Crystal record: ScAlO3 (R32)

This crystal was modelled from InAlO3 (R32; itself made from In2O3 by substitution) by replacing In by Sc.

Method
The DFT code relaxed the cell in PBE, with the DFT code's soft PAW datasets, plane waves to 420 eV, Gaussian smearing of 0.02 eV. That geometry also served for the hybrid PBE0. A copy was also relaxed with the machine-learned potential MACE-MPA-0 and r2SCAN.

Computing times, on virtual CPUs of a shared Intel Xeon (Granite Rapids) server
Method | k-points | One run
PBE | 6×6×6 | 27 s on 1 CPU
r2SCAN | 6×6×6 | 24 s on 1 CPU
PBE0 | 3×3×3 | 36 s on 1 CPU
MACE-MPA-0 | n/a | under 1 s on 1 CPU
One run is the wall time to compute the 10-atom cell from scratch, at fixed geometry with those k-points, plus any analysis of its bands, orbitals and charges, which differs between methods.

In r2SCAN, the conduction edge lies off the points of symmetry and was only roughly located, which at times puts the electron mass 10% or more off.

Structure
Trigonal, R32 (No. 155, hexagonal axes), with a = 5.105 Å, c = 13.702 Å
O 9e (0, 0.6718, 1/2), 9d (0, 0.2815, 0)
Al 6c (0, 0, 0.1029)
Sc 6c (0, 0, 0.3938)

Sc has 6 O at 2.03 to 2.22 Å; Al has 6 O at 1.92 to 2.01 Å.

Properties
Property | PBE | PBE0 | MACE-MPA-0 | r2SCAN
Band gap (eV) | 4.38 | 7.07 | n/a | 4.98
Formation energy (eV/atom) | −3.173 | n/a | −3.346 | −3.493
Volume per atom (Å³) | 10.31 | n/a | 10.33 | 10.06
Bulk modulus (GPa) | 198 | n/a | 190 | 219
Harmonic-mean electron mass (m_e) | n/a | n/a | n/a | 2.015
Shear modulus (GPa) | 100 | n/a | 98 | 112
Debye temperature from elasticity (K) | 777 | n/a | 766 | 818
Highest TO phonon at Γ (cm⁻¹) | 659 | n/a | 654 | 695

In PBE the gap is indirect; the valence edge is mainly O p; the conduction edge is mainly Sc d.

Stability
At 0 K, PBE finds no imaginary vibration at the zone centre.